Crystal record: SrLa2AlO (P4/mmm)

The starting structure is a calculated one from the Alexandria database (agm001652088).

How was it computed?
We optimised the atoms and lattice with plane-wave r2SCAN in our DFT code, keeping the symmetry. For comparison we relaxed it with the hybrid HSE06 (our DFT code).

Computing times, on virtual CPUs of a shared AMD EPYC server
Method | k-points | One run
r2SCAN (our DFT code) | 8×8×8 | 50 s on 1 CPU
r2SCAN (VASP) | 8×8×8 | not given
r2SCAN+D4 (our DFT code) | 8×8×8 | 29 s on 1 CPU
OFR2 (VASP) | 8×8×8 | not given
HSE06 (our DFT code) | 7×7×7 | 31 s on 4 CPUs
One run is the wall time to compute the 5-atom cell from scratch, at fixed geometry with those k-points, plus any analysis of its bands, orbitals and charges, which differs between methods.

The plasma energy is the unscreened one, from the bands' slopes on the Fermi surface, which was sampled on a fine grid of its own, and not on the k-mesh. It is not the plasmon's energy, which is shifted by transitions between bands. Among metals that have been measured, Drude fits to optical data mostly come within 10% of such values for simple and noble metals. They are up to about 40% lower for transition metals and their compounds, and lower still for strongly correlated ones. The mean over directions is a root mean square. The product ρλ of resistivity and mean free path follows from the Fermi surface alone, which was sampled on a fine grid of its own, and not on the k-mesh. It assumes one mean free path λ for all electrons, and gives neither ρ nor λ by itself. The smaller it is, the less resistivity a thin film's or wire's surfaces add. As a guide to real films it is rough: among metals that have been measured, fits to resistivity against thickness match it for some, and are larger for most, at times tenfold. The mean over directions is a harmonic one, and can be far from the value in any one direction: here the values in the basal plane and along c differ by a factor of up to 1.6. HSE06 tends to make a metal's bands too wide and its moments too large, so a GGA is often nearer to measurement.

What does the calculation predict?
Property | Method and value
Formation energy (eV/atom) | r2SCAN gives −1.380, HSE06 gives −1.303
Volume per atom (Å³) | r2SCAN gives 26.06, HSE06 gives 25.98
Drude plasma energy (mean over directions), in eV | r2SCAN gives 3.03
Resistivity times mean free path, ρλ (mean over directions), in 10⁻¹⁶ Ω m² | r2SCAN gives 26.0

It has no band gap in r2SCAN, and the states at the Fermi level are mainly La d. It has none in HSE06 either.

What is known of its stability?
At 0 K, PBEsol in our DFT code finds no imaginary vibration in a supercell of 40 atoms, though the machine-learned potential MACE-MPA-0 finds a vibration that is very soft or unstable.

Where are the atoms?
{"space_group": "P4/mmm (No. 123)", "abc_angstrom": [5.064, 5.064, 5.081], "angles": [90, 90, 90], "sites": [["O", "1b", 0, 0, 0.5], ["Al", "1c", 0.5, 0.5, 0], ["Sr", "1a", 0, 0, 0], ["La", "2e", 0, 0.5, 0.5]]}